Fe11Ni (P-6m2)

This crystal was built from Ru11Ni (P-6m2; itself made from Ru by substitution) by replacing Ru by Fe.

We optimised the atoms and lattice with plane-wave PBE in VASP, keeping the symmetry. We then ran r2SCAN (our DFT code) on the result. For comparison we relaxed it with the machine-learned potential PET-OMat-S and PBEsol (our DFT code).

Computing times, on virtual CPUs of a shared Intel Xeon (Granite Rapids) server
Method | k-points | One run
PBE (VASP) | 12×12×1 | not given
PBEsol (our DFT code) | 12×12×1 | 3.8 min on 1 CPU
r2SCAN (our DFT code) | 12×12×1 | 4.3 min on 1 CPU
PET-OMat-S | n/a | under 1 s on 1 CPU
One run is the wall time to compute the 12-atom cell from scratch, at fixed geometry with those k-points, plus any analysis of its bands, orbitals and charges, which differs between methods.

The spins were started parallel, and another order may lie lower.

{"space_group": "P-6m2 (No. 187)", "abc_angstrom": [2.463, 2.463, 23.719], "angles": [90, 90, 120], "sites": [["Ni", "1f", 0.6667, 0.3333, 0.5], ["Fe", "2h", 0.3333, 0.6667, 0.4128], ["Fe", "2i", 0.6667, 0.3333, 0.3299], ["Fe", "2h", 0.3333, 0.6667, 0.2479], ["Fe", "2i", 0.6667, 0.3333, 0.1646], ["Fe", "2h", 0.3333, 0.6667, 0.0826], ["Fe", "1e", 0.6667, 0.3333, 0]]}

Formation energy (eV/atom): PET-OMat-S gives 0.056
Spin moment per atom (μB): r2SCAN gives 2.53, PBEsol gives 0.13
Volume per atom (Å³): PET-OMat-S gives 10.31
Bulk modulus (GPa): PET-OMat-S gives 163

At 0 K, PET-OMat-S finds no imaginary vibration at the zone centre. In PBE it is unstable against its elements.